Crystal record: Li2HAsS4 (P1)

Li2HAsS4 was built from Cu2HPS4 (P1) by replacing Cu by Li, then replacing P by As.

VASP relaxed the cell in HSE06, with PBE PAW potentials (H, Li_sv, S, As), a 520 eV cutoff, Gaussian smearing of 0.02 eV, 25% exact exchange screened at 0.2 1/Å, and energies, forces and stresses corrected to twice the k-points along each axis by r2SCAN's change. A copy was also relaxed with r2SCAN (VASP) and the machine-learned potential MACE-MPA-0.

Computing times, on virtual CPUs of a shared Intel Xeon server
Method | k-points | One run
HSE06 (VASP) | 3×3×3 | not given
r2SCAN (VASP) | 6×6×5 | not given
r2SCAN+D3(BJ) (GPAW) | 6×6×5 | 6.7 min on 2 CPUs
B3LYP (VASP) | 3×3×3 | not given
MACE-MPA-0 | n/a | under 1 s on 1 CPU
One run is the wall time to compute the 8-atom cell from scratch, at fixed geometry with those k-points, plus any analysis of its bands, orbitals and charges, which differs between methods. Semilocal runs correct the energies, forces and stresses of HSE06 (VASP) for a coarse k-mesh, and a single run's time leaves them out.

The formation energy's elemental references include the S8 molecule. The HSE06 k-mesh is coarse, which can put its gap about 0.05 eV off.

data_Li2HAsS4
_symmetry_space_group_name_H-M 'P1'
_symmetry_Int_Tables_number 1
_cell_length_a 5.44
_cell_length_b 5.531
_cell_length_c 6.511
_cell_angle_alpha 113.76
_cell_angle_beta 112.97
_cell_angle_gamma 92.16
loop_
_atom_site_label
_atom_site_fract_x
_atom_site_fract_y
_atom_site_fract_z
H1 0.5408 0.4578 0.8168
As1 0.7403 0.2096 0.4674
S1 0.0902 0.1546 0.7324
S2 0.3993 0.8681 0.24
S3 0.6288 0.5795 0.7072
S4 0.83 0.3463 0.2356
Li1 0.0146 0.0083 0.0124
Li2 0.2132 0.7472 0.485

Property | Method and value
Band gap (eV) | HSE06 gives 3.10, r2SCAN gives 2.24
Formation energy (eV/atom) | HSE06 gives −0.605, r2SCAN gives −0.660, MACE-MPA-0 gives −0.544
Volume per atom (Å³) | HSE06 gives 20.08, r2SCAN gives 19.74, MACE-MPA-0 gives 20.76
Bulk modulus (GPa) | MACE-MPA-0 gives 17

At 0 K, MACE-MPA-0 finds no imaginary vibration in a supercell of 64 atoms.